Relaxed structures: Ba2PtAuAl4

Films of Ba2PtAuAl4 with (010) faces were cut to different thicknesses. Each has the bulk's composition, and bare surfaces. Indices refer to the conventional cell of the ordered crystal (Amm2). The in-plane lattice was held at the bulk's, and all atoms relaxed.

Ba2PtAuAl4 (Amm2), relaxed in PBEsol:
{"group": "Amm2", "cell": {"a": 7.343, "b": 4.266, "c": 12.306}, "sites": [["Al", "4c", 0.1832, 0, 0.7273], ["Al", "4c", 0.3053, 0, 0.3618], ["Au", "2b", 0.5, 0, 0.8203], ["Ba", "2a", 0, 0, 0.9995], ["Ba", "2b", 0.5, 0, 0.0903], ["Pt", "2a", 0, 0, 0.2656]]}

The (010) surface of Ba2PtAuAl4 (Amm2), 4.3 Å film, relaxed in r2SCAN:
16
Lattice="12.556 0 0 0 7.4029 0 0 0 15.1327" pbc="T T F"
Ba 4.392 0 4.648
Ba 7.67 3.701 5.45
Al 2.225 1.677 7.271
Au 3.914 3.701 7.327
Al 2.225 5.726 7.271
Pt 4.009 0 7.421
Al 5.7 1.8 7.511
Al 5.7 5.602 7.511
Al 11.978 1.8 7.622
Al 11.978 5.602 7.622
Pt 10.287 0 7.712
Au 10.192 3.701 7.806
Al 8.503 1.677 7.862
Al 8.503 5.726 7.862
Ba 1.392 3.701 9.682
Ba 10.67 0 10.485

The (010) surface of Ba2PtAuAl4 (Amm2), 4.3 Å film, relaxed in PBEsol:
16
Lattice="12.3115 0 0 0 7.3427 0 0 0 15.1327" pbc="T T F"
Ba 4.474 0 4.833
Ba 7.455 3.671 5.602
Al 2.153 1.668 7.181
Au 3.839 3.671 7.221
Al 2.153 5.675 7.181
Al 11.732 1.808 7.487
Al 11.732 5.535 7.487
Pt 3.91 0 7.557
Pt 10.065 0 7.576
Al 5.577 1.808 7.646
Al 5.577 5.535 7.646
Au 9.994 3.671 7.911
Al 8.309 1.668 7.952
Al 8.309 5.675 7.952
Ba 1.3 3.671 9.531
Ba 10.63 0 10.3

The (010) surface of Ba2PtAuAl4 (Amm2), 6.4 Å film, relaxed in r2SCAN:
24
Lattice="12.556 0 0 0 7.4029 0 0 0 17.2654" pbc="T T F"
Ba 5.845 0 5.878
Ba 7.877 3.701 5.98
Pt 8.787 0 6.738
Au 4.718 3.701 6.694
Al 10.491 1.628 7.219
Al 3.181 1.846 7.218
Al 3.181 5.557 7.218
Al 10.491 5.775 7.219
Ba 0.663 0 8.633
Pt 4.119 0 8.633
Al 8.066 1.444 8.633
Al 5.577 2.196 8.633
Ba 0.52 3.701 8.633
Au 9.716 3.701 8.633
Al 5.577 5.207 8.633
Al 8.066 5.959 8.633
Al 10.491 1.628 10.047
Al 3.181 1.846 10.048
Al 3.181 5.557 10.048
Al 10.491 5.775 10.047
Pt 8.787 0 10.527
Au 4.718 3.701 10.572
Ba 7.877 3.701 11.285
Ba 5.845 0 11.387

The (010) surface of Ba2PtAuAl4 (Amm2), 6.4 Å film, relaxed in PBEsol:
24
Lattice="12.3115 0 0 0 7.3427 0 0 0 17.2654" pbc="T T F"
Ba 5.715 0 5.911
Ba 7.725 3.671 6.021
Pt 8.614 0 6.724
Au 4.599 3.671 6.683
Al 10.348 1.606 7.202
Al 3.058 1.816 7.204
Al 3.058 5.526 7.204
Al 10.348 5.737 7.202
Ba 0.653 0 8.633
Pt 4.059 0 8.633
Al 7.932 1.44 8.633
Al 5.462 2.196 8.633
Ba 0.518 3.671 8.633
Au 9.553 3.671 8.633
Al 5.462 5.147 8.633
Al 7.932 5.903 8.633
Al 10.348 1.606 10.063
Al 3.058 1.816 10.061
Al 3.058 5.526 10.061
Al 10.348 5.737 10.063
Pt 8.614 0 10.542
Au 4.599 3.671 10.583
Ba 7.725 3.671 11.244
Ba 5.715 0 11.354

The (010) surface of Ba2PtAuAl4 (Amm2), 8.5 Å film, relaxed in r2SCAN:
32
Lattice="12.556 0 0 0 7.4029 0 0 0 19.3981" pbc="T T F"
Al 3.332 1.302 6.396
Al 10.308 2.352 6.431
Al 10.308 5.051 6.431
Al 3.332 6.101 6.396
Ba 6.537 0 6.486
Ba 7.19 3.701 6.527
Au 4.003 3.701 6.581
Pt 9.598 0 6.716
Ba 12.46 0 8.361
Ba 1.205 3.701 8.444
Pt 3.267 0 8.584
Al 9.079 1.385 8.748
Al 4.632 2.185 8.664
Au 10.375 3.701 8.688
Al 4.632 5.218 8.664
Al 9.079 6.017 8.748
Al 2.801 1.385 10.65
Al 10.91 2.185 10.734
Au 4.097 3.701 10.71
Al 10.91 5.218 10.734
Al 2.801 6.017 10.65
Pt 9.545 0 10.815
Ba 6.182 0 11.037
Ba 7.483 3.701 10.954
Pt 3.32 0 12.683
Au 10.281 3.701 12.817
Ba 0.259 0 12.912
Ba 0.912 3.701 12.872
Al 9.61 1.302 13.002
Al 4.03 2.352 12.967
Al 4.03 5.051 12.967
Al 9.61 6.101 13.002

The (010) surface of Ba2PtAuAl4 (Amm2), 8.5 Å film, relaxed in PBEsol:
32
Lattice="12.3115 0 0 0 7.3427 0 0 0 19.3981" pbc="T T F"
Al 3.204 1.306 6.438
Al 3.204 6.037 6.438
Ba 6.359 0 6.471
Al 10.176 2.32 6.456
Ba 7.118 3.671 6.529
Al 10.176 5.023 6.456
Au 3.979 3.671 6.614
Pt 9.367 0 6.739
Ba 12.187 0 8.357
Ba 1.192 3.671 8.422
Pt 3.227 0 8.61
Al 4.632 2.154 8.686
Au 10.147 3.671 8.707
Al 4.632 5.188 8.686
Al 8.802 1.395 8.761
Al 8.802 5.948 8.761
Al 2.646 1.395 10.637
Al 2.646 5.948 10.637
Al 10.788 2.154 10.712
Au 3.991 3.671 10.691
Al 10.788 5.188 10.712
Pt 9.383 0 10.788
Ba 6.032 0 11.042
Ba 7.348 3.671 10.977
Pt 3.211 0 12.659
Au 10.135 3.671 12.784
Ba 0.204 0 12.927
Al 4.02 2.32 12.942
Ba 0.962 3.671 12.869
Al 4.02 5.023 12.942
Al 9.359 1.306 12.96
Al 9.359 6.037 12.96

The (010) surface of Ba2PtAuAl4 (Amm2), 10.7 Å film, relaxed in r2SCAN:
40
Lattice="12.556 0 0 0 7.4029 0 0 0 21.5308" pbc="T T F"
Ba 6.548 0 6.447
Al 3.277 1.294 6.444
Al 10.305 2.365 6.386
Al 10.305 5.038 6.386
Al 3.277 6.109 6.444
Ba 7.142 3.701 6.538
Pt 9.643 0 6.648
Au 3.926 3.701 6.57
Ba 12.488 0 8.409
Ba 1.189 3.701 8.519
Pt 3.287 0 8.647
Au 10.403 3.701 8.648
Al 9.145 1.375 8.691
Al 4.579 2.222 8.674
Al 4.579 5.181 8.674
Al 9.145 6.028 8.691
Ba 6.246 0 10.765
Pt 9.638 0 10.765
Al 2.827 1.358 10.765
Al 10.897 2.237 10.765
Au 4.043 3.701 10.765
Ba 7.489 3.701 10.765
Al 10.897 5.166 10.765
Al 2.827 6.045 10.765
Al 9.145 1.375 12.84
Al 9.145 6.028 12.84
Pt 3.287 0 12.884
Al 4.579 2.222 12.857
Au 10.403 3.701 12.883
Al 4.579 5.181 12.857
Ba 1.189 3.701 13.012
Ba 12.488 0 13.121
Pt 9.643 0 14.883
Au 3.926 3.701 14.961
Ba 7.142 3.701 14.993
Ba 6.548 0 15.084
Al 3.277 1.294 15.087
Al 10.305 2.365 15.145
Al 10.305 5.038 15.145
Al 3.277 6.109 15.087

The (010) surface of Ba2PtAuAl4 (Amm2), 10.7 Å film, relaxed in PBEsol:
40
Lattice="12.3115 0 0 0 7.3427 0 0 0 21.5308" pbc="T T F"
Al 10.187 2.331 6.411
Al 10.187 5.011 6.411
Ba 6.362 0 6.492
Al 3.14 1.298 6.479
Ba 7.076 3.671 6.548
Al 3.14 6.044 6.479
Au 3.901 3.671 6.591
Pt 9.42 0 6.674
Ba 12.21 0 8.418
Ba 1.191 3.671 8.525
Pt 3.224 0 8.671
Al 8.891 1.383 8.709
Al 4.558 2.196 8.688
Au 10.201 3.671 8.671
Al 4.558 5.147 8.688
Al 8.891 5.96 8.709
Ba 6.109 0 10.765
Pt 9.453 0 10.765
Al 2.709 1.363 10.765
Al 10.735 2.206 10.765
Au 3.955 3.671 10.765
Ba 7.336 3.671 10.765
Al 10.735 5.136 10.765
Al 2.709 5.98 10.765
Al 8.891 1.383 12.822
Al 4.558 2.196 12.843
Al 4.558 5.147 12.843
Al 8.891 5.96 12.822
Pt 3.224 0 12.86
Au 10.201 3.671 12.859
Ba 1.191 3.671 13.006
Ba 12.21 0 13.113
Pt 9.42 0 14.857
Au 3.901 3.671 14.94
Ba 6.362 0 15.038
Ba 7.076 3.671 14.983
Al 3.14 1.298 15.052
Al 10.187 2.331 15.12
Al 10.187 5.011 15.12
Al 3.14 6.044 15.052
